Relaxed structures: FeTi2S4

Biaxial strain was applied to FeTi2S4 in the (111) plane. Positive strain is tensile. The atoms and the rest of the lattice relaxed, so that the only stress is the imposed one.

FeTi2S4 (F-43m), spin-polarized, relaxed in PBEsol (GPAW):
{"group": "F-43m", "cell": {"a": 9.872}, "sites": [["Fe", "4b", 0, 0, 0.5], ["Fe", "4c", 0.25, 0.25, 0.25], ["S", "16e", 0.1218, 0.1218, 0.1218], ["S", "16e", 0.128, 0.128, 0.628], ["Ti", "16e", 0.1251, 0.1251, 0.8749]]}

FeTi2S4 (F-43m), -1.5% biaxial strain in the (111) plane, spin-polarized, relaxed in PBEsol (GPAW):
{"group": "R3m", "cell": {"a": 6.876, "c": 17.359}, "sites": [["Fe", "3a", 0, 0, 0.2475], ["Fe", "3a", 0, 0, 0.5025], ["S", "3a", 0, 0, 0.1217], ["S", "3a", 0, 0, 0.6283], ["S", "9b", 0.0072, 0.5036, 0.6259], ["S", "9b", 0.1703, 0.3405, 0.4574], ["Ti", "3a", 0, 0, 0.875], ["Ti", "9b", 0.1667, 0.3334, "17/24"]]}

FeTi2S4 (F-43m), +1.5% biaxial strain in the (111) plane, spin-polarized, relaxed in PBEsol (GPAW):
{"group": "R-3m", "cell": {"a": 7.085, "c": 16.853}, "sites": [["Fe", "6c", 0, 0, 0.1226], ["S", "6c", 0, 0, 0.253], ["S", "18h", 0.0093, 0.5046, 0.2512], ["Ti", "3b", 0, 0, 0.5], ["Ti", "9e", 0, 0.5, 0]]}

FeTi2S4 (F-43m), +3% biaxial strain in the (111) plane, spin-polarized, relaxed in PBEsol (GPAW):
{"group": "R-3m", "cell": {"a": 7.19, "c": 16.613}, "sites": [["Fe", "6c", 0, 0, 0.1201], ["S", "6c", 0, 0, 0.2528], ["S", "18h", 0.0102, 0.5051, 0.2515], ["Ti", "3b", 0, 0, 0.5], ["Ti", "9e", 0, 0.5, 0]]}

FeTi2S4 (F-43m), +3% biaxial strain in the (111) plane, other dimensions held, spin-polarized, relaxed in PBEsol (GPAW):
{"group": "R3m", "cell": {"a": 7.19, "c": 17.099}, "sites": [["Fe", "3a", 0, 0, 0.2523], ["Fe", "3a", 0, 0, 0.4977], ["S", "3a", 0, 0, 0.1213], ["S", "3a", 0, 0, 0.6287], ["S", "9b", 0.0112, 0.5056, 0.6265], ["S", "9b", 0.1723, 0.3445, 0.4569], ["Ti", "3a", 0, 0, 0.875], ["Ti", "9b", 0.1667, 0.3334, 0.7083]]}
